Relaxed structures: Fe3Pt

Films of Fe3Pt with (111) faces were cut to different thicknesses. Each has the bulk's composition, and bare surfaces. The in-plane lattice was held at the bulk's, and all atoms relaxed.

The (111) surface of Fe3Pt (Pm-3m), 4.2 Å film, spin-polarized, relaxed in PBEsol (VASP):
8
Lattice="5.1933 0 0 -2.5966 4.4975 0 0 0 15.117" pbc="T T F"
Fe 0 1.471 6.504
Pt 2.597 1.499 6.505
Fe -1.323 3.762 6.504
Fe 1.323 3.762 6.504
Fe 1.274 0.735 8.613
Fe 3.919 0.735 8.613
Pt 0 2.998 8.612
Fe 2.597 3.027 8.613

The (111) surface of Fe3Pt (Pm-3m), 6.4 Å film, spin-polarized, relaxed in PBEsol (VASP):
12
Lattice="5.1933 0 0 -2.5966 4.4975 0 0 0 17.2339" pbc="T T F"
Fe 0 1.477 6.5
Pt 2.597 1.499 6.473
Fe -1.317 3.759 6.5
Fe 1.317 3.759 6.5
Fe 1.298 0.75 8.617
Fe 3.895 0.75 8.617
Pt 0 2.998 8.617
Fe 2.597 2.998 8.617
Fe 2.597 0.022 10.734
Fe 1.317 2.238 10.734
Fe 3.876 2.238 10.734
Pt 0 0 10.761

The (111) surface of Fe3Pt (Pm-3m), 8.5 Å film, spin-polarized, relaxed in PBEsol (VASP):
16
Lattice="5.1933 0 0 -2.5966 4.4975 0 0 0 19.3509" pbc="T T F"
Fe 0 1.467 6.508
Pt 2.597 1.499 6.496
Fe -1.326 3.764 6.508
Fe 1.326 3.764 6.508
Fe 1.292 0.746 8.63
Fe 3.901 0.746 8.63
Pt 0 2.998 8.59
Fe 2.597 3.005 8.63
Fe -1.292 2.252 10.721
Fe 1.292 2.252 10.721
Fe 0 4.491 10.721
Pt 0 0 10.761
Fe 0 1.531 12.843
Fe -1.27 3.732 12.843
Fe 1.27 3.732 12.843
Pt 2.597 1.499 12.855
